Relaxed structures: Cd3HgZn2Se6

One point defect at a time was put into Cd3HgZn2Se6: Se vacancy (next to 2 Cd and 2 Zn); Se vacancy (next to 1 Cd, 1 Hg and 2 Zn); Se vacancy (next to 2 Cd, 1 Hg and 1 Zn). The perfect cell has 36 atoms. Its lattice was held, and the atoms relaxed.

Cd3HgZn2Se6 (Cm), relaxed in HSE06:
{"group": "Cm", "cell": {"a": 15.658, "b": 4.233, "c": 10.163, "beta": 105.43}, "sites": [["Cd", "2a", 0.2222, 0, 0.4538], ["Cd", "2a", 0.2797, 0, 0.047], ["Cd", "2a", 0.4449, 0.5, 0.3988], ["Hg", "2a", 0.0533, 0.5, 0.1042], ["Se", "2a", 0.0188, 0, 0.6664], ["Se", "2a", 0.0689, 0, 0.2659], ["Se", "2a", 0.1785, 0.5, 0.9721], ["Se", "2a", 0.2375, 0.5, 0.6157], ["Se", "2a", 0.3445, 0, 0.317], ["Se", "2a", 0.4018, 0, 0.9088], ["Zn", "2a", 0.1106, 0.5, 0.7247], ["Zn", "2a", 0.391, 0.5, 0.7739]]}

A neutral Se vacancy (next to 2 Cd and 2 Zn) in Cd3HgZn2Se6 (Cm), 36-atom cell, relaxed in HSE06:
35
Lattice="7.8291 -6.3488 -0.0156 7.8291 6.3488 -0.0156 -2.6845 0 9.8023" pbc="T T T"
Cd 4.249 0 0.429
Cd 12.071 -2.073 0.476
Cd 12.071 2.073 0.476
Hg 8.27 0 1.008
Hg 8.449 -4.157 1.065
Hg 8.449 4.157 1.065
Se 8.254 -2.077 2.632
Se 0.416 0 2.575
Se 8.254 2.077 2.632
Se 4.466 -4.264 3.122
Se 4.523 0 3.076
Se 4.466 4.264 3.122
Cd 5.88 -2.15 3.771
Cd 13.741 0 3.765
Cd 5.88 2.15 3.771
Cd 2.258 0 4.484
Cd 10.06 -1.413 4.662
Cd 10.06 1.413 4.662
Se 2.084 -2.33 5.876
Se 2.084 2.33 5.876
Se 6.262 -2.172 6.444
Se 6.262 2.172 6.444
Se -1.318 0 6.467
Zn 7.748 -4.188 7.05
Zn 7.748 4.188 7.05
Zn 6.996 0 7.258
Zn 3.959 -2.178 7.485
Zn 3.959 2.178 7.485
Zn 12.402 0 7.89
Se 3.828 0 8.789
Se 3.869 -4.256 8.915
Se 3.869 4.256 8.915
Se 0.218 -2.144 9.497
Se 7.967 0 9.454
Se 0.218 2.144 9.497

A neutral Se vacancy (next to 2 Cd and 2 Zn) in Cd3HgZn2Se6 (Cm), 36-atom cell, relaxed in PBEsol:
35
Lattice="7.7456 -6.2775 -0.0207 7.7456 6.2775 -0.0207 -2.6624 0 9.7129" pbc="T T T"
Cd 4.214 0 0.419
Cd 11.949 -2.047 0.475
Cd 11.949 2.047 0.475
Hg 8.353 -4.114 1.035
Hg 8.181 0 0.989
Hg 8.353 4.114 1.035
Se 8.183 -2.055 2.625
Se 0.397 0 2.559
Se 8.183 2.055 2.625
Se 4.474 0 3.041
Se 4.378 -4.214 3.109
Se 4.378 4.214 3.109
Cd 5.821 -2.133 3.727
Cd 13.575 0 3.728
Cd 5.821 2.133 3.727
Cd 2.232 0 4.44
Cd 9.934 -1.391 4.656
Cd 9.934 1.391 4.656
Se 2.06 -2.313 5.814
Se 2.06 2.313 5.814
Se 6.198 -2.158 6.376
Se -1.299 0 6.405
Se 6.198 2.158 6.376
Zn 7.664 -4.143 6.973
Zn 7.664 4.143 6.973
Zn 6.938 0 7.165
Zn 3.92 -2.148 7.405
Zn 3.92 2.148 7.405
Zn 12.26 0 7.792
Se 3.784 0 8.685
Se 3.814 -4.203 8.814
Se 3.814 4.203 8.814
Se 0.215 -2.122 9.399
Se 7.879 0 9.355
Se 0.215 2.122 9.399

A neutral Se vacancy (next to 2 Cd and 2 Zn) in Cd3HgZn2Se6 (Cm), 36-atom cell, relaxed in r2SCAN:
35
Lattice="7.8019 -6.3202 -0.021 7.8019 6.3202 -0.021 -2.6819 0 9.7997" pbc="T T T"
Cd 4.242 0 0.424
Cd 12.038 -2.058 0.472
Cd 12.038 2.058 0.472
Hg 8.228 0 0.997
Hg 8.425 -4.129 1.051
Hg 8.425 4.129 1.051
Se 8.236 -2.065 2.648
Se 0.403 0 2.576
Se 8.236 2.065 2.648
Se 4.418 -4.244 3.124
Se 4.501 0 3.066
Se 4.418 4.244 3.124
Cd 5.857 -2.149 3.763
Cd 13.68 0 3.758
Cd 5.857 2.149 3.763
Cd 2.243 0 4.482
Cd 10.013 -1.396 4.703
Cd 10.013 1.396 4.703
Se 2.072 -2.323 5.878
Se 2.072 2.323 5.878
Se 6.239 -2.165 6.436
Se 6.239 2.165 6.436
Se -1.312 0 6.467
Zn 7.718 -4.168 7.037
Zn 7.718 4.168 7.037
Zn 6.97 0 7.241
Zn 3.946 -2.17 7.471
Zn 3.946 2.17 7.471
Zn 12.368 0 7.877
Se 3.806 0 8.756
Se 3.848 -4.238 8.887
Se 3.848 4.238 8.887
Se 7.934 0 9.425
Se 0.218 -2.137 9.473
Se 0.218 2.137 9.473

A neutral Se vacancy (next to 1 Cd, 1 Hg and 2 Zn) in Cd3HgZn2Se6 (Cm), 36-atom cell, relaxed in HSE06:
35
Lattice="7.8291 -6.3488 -0.0156 7.8291 6.3488 -0.0156 -2.6845 0 9.8023" pbc="T T T"
Hg 7.348 4.233 0.201
Cd 4.125 -0.105 0.44
Cd 11.954 2.221 0.424
Cd 12.374 -2.116 0.52
Hg 8.561 -4.31 1.194
Hg 8.561 0.078 1.194
Se 0.399 -0.181 2.502
Se 8.228 2.297 2.487
Se 8.244 -2.116 2.653
Se 4.531 -4.22 3.101
Se 4.531 -0.013 3.101
Se 4.648 4.233 3.208
Cd 13.844 0.078 3.83
Cd 6.015 2.038 3.845
Cd 5.901 -2.116 3.901
Cd 10.181 -2.116 4.445
Cd 2.2 -0.034 4.391
Cd 10.029 2.15 4.376
Se 9.921 0.016 6.038
Se 2.059 -2.116 6.076
Se 2.092 2.1 6.054
Se 6.348 -2.116 6.539
Se -1.481 0.059 6.546
Se 6.348 2.057 6.53
Zn 7.635 -4.203 7.169
Zn 7.635 -0.03 7.169
Zn 7.66 4.233 7.2
Zn 11.918 0.529 7.328
Zn 4.089 1.587 7.344
Zn 4.057 -2.116 7.647
Se 3.876 -4.142 9.056
Se 3.876 -0.091 9.056
Se 8.141 -0.079 9.565
Se 0.312 2.196 9.58
Se 7.676 4.233 9.604

A neutral Se vacancy (next to 1 Cd, 1 Hg and 2 Zn) in Cd3HgZn2Se6 (Cm), 36-atom cell, relaxed in PBEsol:
35
Lattice="7.7456 -6.2775 -0.0207 7.7456 6.2775 -0.0207 -2.6624 0 9.7129" pbc="T T T"
Hg 7.317 4.185 0.146
Cd 4.074 -0.1 0.427
Cd 11.82 2.192 0.406
Cd 12.314 -2.093 0.469
Hg 8.478 -4.277 1.19
Hg 8.478 0.092 1.19
Se 8.147 2.331 2.438
Se 0.401 -0.238 2.458
Se 8.138 -2.093 2.629
Se 4.473 -4.181 3.065
Se 4.473 -0.004 3.065
Se 4.6 4.185 3.151
Cd 13.707 0.073 3.786
Cd 5.961 2.019 3.806
Cd 5.819 -2.092 3.875
Cd 9.916 2.124 4.34
Cd 10.074 -2.092 4.386
Cd 2.17 -0.032 4.361
Se 2.025 -2.092 6.037
Se 9.799 0.01 5.982
Se 2.053 2.083 6.002
Se 6.268 -2.092 6.484
Se -1.473 0.05 6.491
Se 6.273 2.042 6.47
Zn 7.541 -4.16 7.096
Zn 7.541 -0.025 7.096
Zn 7.556 4.185 7.124
Zn 11.777 0.506 7.273
Zn 4.031 1.587 7.293
Zn 4.007 -2.093 7.574
Se 3.83 -4.092 8.982
Se 3.83 -0.093 8.982
Se 8.056 -0.095 9.464
Se 0.31 2.188 9.485
Se 7.55 4.185 9.515

A neutral Se vacancy (next to 1 Cd, 1 Hg and 2 Zn) in Cd3HgZn2Se6 (Cm), 36-atom cell, relaxed in r2SCAN:
35
Lattice="7.8019 -6.3202 -0.021 7.8019 6.3202 -0.021 -2.6819 0 9.7997" pbc="T T T"
Hg 7.303 4.213 0.07
Cd 4.121 -0.112 0.426
Cd 11.923 2.219 0.405
Cd 12.34 -2.107 0.502
Hg 8.559 -4.319 1.218
Hg 8.559 0.105 1.218
Se 0.396 -0.23 2.498
Se 8.198 2.337 2.477
Se 8.201 -2.107 2.652
Se 4.503 -4.207 3.09
Se 4.503 -0.007 3.09
Se 4.624 4.213 3.19
Cd 13.8 0.079 3.825
Cd 5.999 2.028 3.846
Cd 5.864 -2.107 3.907
Cd 10.138 -2.107 4.436
Cd 2.182 -0.033 4.399
Cd 9.984 2.14 4.379
Se 9.878 0.012 6.046
Se 2.048 -2.107 6.095
Se 2.076 2.095 6.067
Se 6.319 -2.107 6.54
Se 6.316 2.053 6.532
Se -1.486 0.054 6.553
Zn 7.597 -4.186 7.159
Zn 7.597 -0.027 7.159
Zn 7.629 4.213 7.193
Zn 11.869 0.525 7.325
Zn 4.067 1.581 7.346
Zn 4.043 -2.107 7.649
Se 3.871 -4.124 9.049
Se 3.871 -0.089 9.049
Se 8.111 -0.079 9.539
Se 0.309 2.186 9.56
Se 7.627 4.213 9.586

A neutral Se vacancy (next to 2 Cd, 1 Hg and 1 Zn) in Cd3HgZn2Se6 (Cm), 36-atom cell, relaxed in HSE06:
35
Lattice="7.8291 -6.3488 -0.0156 7.8291 6.3488 -0.0156 -2.6845 0 9.8023" pbc="T T T"
Cd 4.351 0 0.398
Cd 11.99 -2.1 0.513
Cd 11.99 2.1 0.513
Hg 9.832 0 0.725
Hg 8.296 -4.138 1.115
Hg 8.296 4.138 1.115
Se 8.248 -1.908 2.47
Se 8.248 1.908 2.47
Se 0.319 0 2.602
Se 4.508 0 3.085
Se 4.521 -4.225 3.157
Se 4.521 4.225 3.157
Cd 5.964 -2.09 3.795
Cd 5.964 2.09 3.795
Cd 13.714 0 3.926
Cd 9.991 -2.158 4.412
Cd 2.23 0 4.429
Cd 9.991 2.158 4.412
Se 2.008 -2.101 6.046
Se 9.826 0 6.03
Se 2.008 2.101 6.046
Se 6.255 -2.132 6.499
Se 6.255 2.132 6.499
Se -1.563 0 6.591
Zn 7.453 0 6.617
Zn 7.586 -4.236 7.125
Zn 7.586 4.236 7.125
Zn 11.818 0 7.649
Zn 3.929 -2.015 7.655
Zn 3.929 2.015 7.655
Se 3.746 -4.233 8.953
Se 4.042 0 9.045
Se 3.746 4.233 8.953
Se 0.126 -2.122 9.566
Se 0.126 2.122 9.566

A neutral Se vacancy (next to 2 Cd, 1 Hg and 1 Zn) in Cd3HgZn2Se6 (Cm), 36-atom cell, relaxed in PBEsol:
35
Lattice="7.7456 -6.2775 -0.0207 7.7456 6.2775 -0.0207 -2.6624 0 9.7129" pbc="T T T"
Cd 4.338 0 0.383
Cd 11.789 -1.963 0.474
Cd 11.789 1.963 0.474
Hg 9.663 0 0.749
Hg 8.203 -4.107 1.072
Hg 8.203 4.107 1.072
Se 8.176 -1.865 2.416
Se 8.176 1.865 2.416
Se 0.309 0 2.59
Se 4.459 0 3.046
Se 4.476 -4.172 3.11
Se 4.476 4.172 3.11
Cd 5.911 -2.062 3.758
Cd 5.911 2.062 3.758
Cd 13.553 0 3.897
Cd 9.896 -2.133 4.363
Cd 2.208 0 4.393
Cd 9.896 2.133 4.363
Se 1.988 -2.078 6.002
Se 9.719 0 5.973
Se 1.988 2.078 6.002
Se 6.182 -2.12 6.441
Se 6.182 2.12 6.441
Se -1.544 0 6.547
Zn 7.368 0 6.566
Zn 7.504 -4.19 7.062
Zn 7.504 4.19 7.062
Zn 3.89 -2 7.589
Zn 11.693 0 7.568
Zn 3.89 2 7.589
Se 3.67 -4.19 8.862
Se 3.67 4.19 8.862
Se 4.06 0 8.978
Se 0.138 -2.106 9.48
Se 0.138 2.106 9.48

A neutral Se vacancy (next to 2 Cd, 1 Hg and 1 Zn) in Cd3HgZn2Se6 (Cm), 36-atom cell, relaxed in r2SCAN:
35
Lattice="7.8019 -6.3202 -0.021 7.8019 6.3202 -0.021 -2.6819 0 9.7997" pbc="T T T"
Cd 4.36 0 0.399
Cd 11.941 -2.078 0.49
Cd 11.941 2.078 0.49
Hg 9.818 0 0.598
Hg 8.257 -4.103 1.123
Hg 8.257 4.103 1.123
Se 8.216 -1.859 2.453
Se 8.216 1.859 2.453
Se 0.309 0 2.612
Se 4.492 -4.205 3.144
Se 4.483 0 3.084
Se 4.492 4.205 3.144
Cd 5.948 -2.083 3.797
Cd 5.948 2.083 3.797
Cd 13.655 0 3.929
Cd 9.941 -2.145 4.405
Cd 2.215 0 4.437
Cd 9.941 2.145 4.405
Se 9.781 0 6.043
Se 1.995 -2.094 6.059
Se 1.995 2.094 6.059
Se 6.231 -2.127 6.504
Se 6.231 2.127 6.504
Se -1.561 0 6.601
Zn 7.42 0 6.632
Zn 7.556 -4.219 7.125
Zn 7.556 4.219 7.125
Zn 3.918 -2.011 7.649
Zn 11.777 0 7.636
Zn 3.918 2.011 7.649
Se 3.727 -4.215 8.932
Se 3.727 4.215 8.932
Se 4.053 0 9.032
Se 0.12 -2.105 9.557
Se 0.12 2.105 9.557
